Relaxed structures: Au2Cu

Films of Au2Cu with (010) faces were cut to different thicknesses. Each has the bulk's composition, and bare surfaces. The in-plane lattice was held at the bulk's, and all atoms relaxed.

Au2Cu (Pnma), relaxed in PBEsol (VASP):
{"group": "Pnma", "cell": {"a": 5.541, "b": 3.987, "c": 8.268}, "sites": [["Au", "4c", 0.0949, 0.25, 0.2347], ["Au", "4c", 0.1434, 0.25, 0.5766], ["Cu", "4c", 0.1411, 0.25, 0.9126]]}

The (010) surface of Au2Cu (Pnma), 4.0 Å film, relaxed in PBEsol (VASP):
12
Lattice="8.2661 0 0 0 5.5408 0 0 0 15.0077" pbc="T T F"
Au 2.024 0.632 6.457
Au 4.837 0.758 6.501
Au 2.109 3.402 6.457
Au 7.562 3.528 6.501
Cu 7.555 0.723 6.718
Cu 4.844 3.493 6.718
Cu 3.422 2.047 8.289
Cu 0.711 4.818 8.289
Au 0.704 2.013 8.507
Au 3.429 4.783 8.507
Au 6.157 2.139 8.551
Au 6.242 4.909 8.551

The (010) surface of Au2Cu (Pnma), 6.0 Å film, relaxed in PBEsol (VASP):
18
Lattice="8.2661 0 0 0 5.5408 0 0 0 17.0153" pbc="T T F"
Au 1.9 0.444 6.454
Au 4.696 0.854 6.532
Au 2.233 3.214 6.454
Au 7.704 3.624 6.532
Cu 7.53 0.779 6.676
Cu 4.869 3.549 6.676
Au 0.739 1.997 8.508
Cu 3.448 2.065 8.508
Au 6.184 2.2 8.508
Cu 0.685 4.835 8.508
Au 3.394 4.768 8.508
Au 6.215 4.971 8.508
Cu 7.53 0.779 10.339
Cu 4.869 3.549 10.339
Au 4.696 0.854 10.483
Au 7.704 3.624 10.483
Au 1.9 0.444 10.561
Au 2.233 3.214 10.561

The (010) surface of Au2Cu (Pnma), 8.0 Å film, relaxed in PBEsol (VASP):
24
Lattice="8.2661 0 0 0 5.5408 0 0 0 19.023" pbc="T T F"
Au 1.775 0.081 6.4
Au 2.358 2.851 6.4
Au 4.488 0.903 6.575
Au 7.911 3.673 6.575
Cu 7.565 0.82 6.667
Cu 4.834 3.59 6.667
Au 6.193 2.205 8.4
Au 6.207 4.975 8.4
Au 0.77 1.954 8.518
Au 3.363 4.724 8.518
Cu 3.45 2.042 8.678
Cu 0.683 4.813 8.678
Cu 7.583 0.728 10.345
Cu 4.816 3.498 10.345
Au 4.903 0.817 10.505
Au 7.496 3.587 10.505
Au 2.06 0.566 10.623
Au 2.074 3.336 10.623
Au 0.355 1.868 12.448
Cu 3.432 1.951 12.356
Au 3.778 4.638 12.448
Cu 0.701 4.721 12.356
Au 5.908 2.689 12.623
Au 6.491 5.46 12.623
